Relaxed structures: In4NP3

In In4NP3, every P atom was replaced by As or Sb. Each began in the structure of In4NP3, and the atoms and the lattice relaxed within its symmetry.

In4NP3 (Amm2), relaxed in HSE12+SOC (our DFT code):
{"group": "Amm2", "cell": {"a": 3.994, "b": 8.028, "c": 11.313}, "sites": [["In", "2a", 0, 0, 0.5201], ["In", "2a", 0, 0, 0.9989], ["In", "4e", 0.5, 0.2257, 0.7391], ["N", "2b", 0.5, 0, 0.6258], ["P", "2b", 0.5, 0, 0.128], ["P", "4d", 0, 0.2471, 0.3744]]}

In4NP3 (Amm2), relaxed in LDA (CP2K):
{"group": "Amm2", "cell": {"a": 3.962, "b": 7.982, "c": 11.252}, "sites": [["In", "2a", 0, 0, 0.5214], ["In", "2a", 0, 0, 0.9977], ["In", "4e", 0.5, 0.2261, 0.7391], ["N", "2b", 0.5, 0, 0.6256], ["P", "2b", 0.5, 0, 0.1279], ["P", "4d", 0, 0.2458, 0.3745]]}

In4NAs3 (Amm2), relaxed in HSE12+SOC (our DFT code):
{"group": "Amm2", "cell": {"a": 4.097, "b": 8.251, "c": 11.621}, "sites": [["As", "2b", 0.5, 0, 0.1291], ["As", "4d", 0, 0.2456, 0.3741], ["In", "2a", 0, 0, 0.5247], ["In", "2a", 0, 0, 0.9981], ["In", "4e", 0.5, 0.22, 0.7367], ["N", "2b", 0.5, 0, 0.6265]]}

In4NAs3 (Amm2), relaxed in LDA (CP2K):
{"group": "Amm2", "cell": {"a": 4.058, "b": 8.202, "c": 11.574}, "sites": [["As", "2b", 0.5, 0, 0.128], ["As", "4d", 0, 0.2416, 0.3742], ["In", "2a", 0, 0, 0.5286], ["In", "2a", 0, 0, 0.9946], ["In", "4e", 0.5, 0.2207, 0.7367], ["N", "2b", 0.5, 0, 0.627]]}

In4NSb3 (Amm2), relaxed in r2SCAN (our DFT code):
{"group": "Amm2", "cell": {"a": 4.326, "b": 8.801, "c": 12.344}, "sites": [["In", "2a", 0, 0, 0.5412], ["In", "2a", 0, 0, 0.9914], ["In", "4e", 0.5, 0.2066, 0.7314], ["N", "2b", 0.5, 0, 0.6284], ["Sb", "2b", 0.5, 0, 0.1298], ["Sb", "4d", 0, 0.2377, 0.3732]]}

In4NSb3 (Amm2), relaxed in PBEsol (our DFT code):
{"group": "Amm2", "cell": {"a": 4.288, "b": 8.748, "c": 12.265}, "sites": [["In", "2a", 0, 0, 0.5458], ["In", "2a", 0, 0, 0.9874], ["In", "4e", 0.5, 0.2069, 0.7314], ["N", "2b", 0.5, 0, 0.6288], ["Sb", "2b", 0.5, 0, 0.1287], ["Sb", "4d", 0, 0.2323, 0.3732]]}

In4NSb3 (Amm2), relaxed in HSE06 (our DFT code):
{"group": "Amm2", "cell": {"a": 4.312, "b": 8.78, "c": 12.347}, "sites": [["In", "2a", 0, 0, 0.538], ["In", "2a", 0, 0, 0.9935], ["In", "4e", 0.5, 0.2069, 0.7313], ["N", "2b", 0.5, 0, 0.6282], ["Sb", "2b", 0.5, 0, 0.1311], ["Sb", "4d", 0, 0.2404, 0.3733]]}

In4NSb3 (Amm2), relaxed in HSE12+SOC (our DFT code):
{"group": "Amm2", "cell": {"a": 4.311, "b": 8.753, "c": 12.299}, "sites": [["In", "2a", 0, 0, 0.5369], ["In", "2a", 0, 0, 0.9947], ["In", "4e", 0.5, 0.2069, 0.7313], ["N", "2b", 0.5, 0, 0.6281], ["Sb", "2b", 0.5, 0, 0.1312], ["Sb", "4d", 0, 0.2413, 0.3732]]}

In4NSb3 (Amm2), relaxed in LDA (CP2K):
{"group": "Amm2", "cell": {"a": 4.261, "b": 8.686, "c": 12.171}, "sites": [["In", "2a", 0, 0, 0.5443], ["In", "2a", 0, 0, 0.9884], ["In", "4e", 0.5, 0.2077, 0.7317], ["N", "2b", 0.5, 0, 0.6284], ["Sb", "2b", 0.5, 0, 0.1287], ["Sb", "4d", 0, 0.2337, 0.3734]]}

In4NAs3 (Amm2), held on the lattice of In4NP3, relaxed in r2SCAN (our DFT code):
{"group": "Amm2", "cell": {"a": 4.014, "b": 8.063, "c": 11.352}, "sites": [["As", "2b", 0.5, 0, 0.1276], ["As", "4d", 0, 0.2394, 0.3742], ["In", "2a", 0, 0, 0.5294], ["In", "2a", 0, 0, 0.9944], ["In", "4e", 0.5, 0.2216, 0.737], ["N", "2b", 0.5, 0, 0.6261]]}

In4NAs3 (Amm2), held on the lattice of In4NP3, relaxed in PBEsol (our DFT code):
{"group": "Amm2", "cell": {"a": 3.993, "b": 8.032, "c": 11.305}, "sites": [["As", "2b", 0.5, 0, 0.1249], ["As", "4d", 0, 0.2337, 0.3743], ["In", "2a", 0, 0, 0.5345], ["In", "2a", 0, 0, 0.9896], ["In", "4e", 0.5, 0.223, 0.737], ["N", "2b", 0.5, 0, 0.6283]]}

In4NAs3 (Amm2), held on the lattice of In4NP3, relaxed in HSE06 (our DFT code):
{"group": "Amm2", "cell": {"a": 4.006, "b": 8.051, "c": 11.338}, "sites": [["As", "2b", 0.5, 0, 0.1284], ["As", "4d", 0, 0.2403, 0.3741], ["In", "2a", 0, 0, 0.5284], ["In", "2a", 0, 0, 0.9953], ["In", "4e", 0.5, 0.221, 0.7369], ["N", "2b", 0.5, 0, 0.6258]]}

In4NAs3 (Amm2), held on the lattice of In4NP3, relaxed in HSE12+SOC (our DFT code):
{"group": "Amm2", "cell": {"a": 3.995, "b": 8.031, "c": 11.308}, "sites": [["As", "2b", 0.5, 0, 0.1285], ["As", "4d", 0, 0.2407, 0.3742], ["In", "2a", 0, 0, 0.528], ["In", "2a", 0, 0, 0.9956], ["In", "4e", 0.5, 0.221, 0.7369], ["N", "2b", 0.5, 0, 0.6257]]}

In4NAs3 (Amm2), held on the lattice of In4NP3, relaxed in LDA (CP2K):
{"group": "Amm2", "cell": {"a": 3.966, "b": 7.983, "c": 11.241}, "sites": [["As", "2b", 0.5, 0, 0.1241], ["As", "4d", 0, 0.233, 0.3744], ["In", "2a", 0, 0, 0.5349], ["In", "2a", 0, 0, 0.9887], ["In", "4e", 0.5, 0.2241, 0.7372], ["N", "2b", 0.5, 0, 0.629]]}
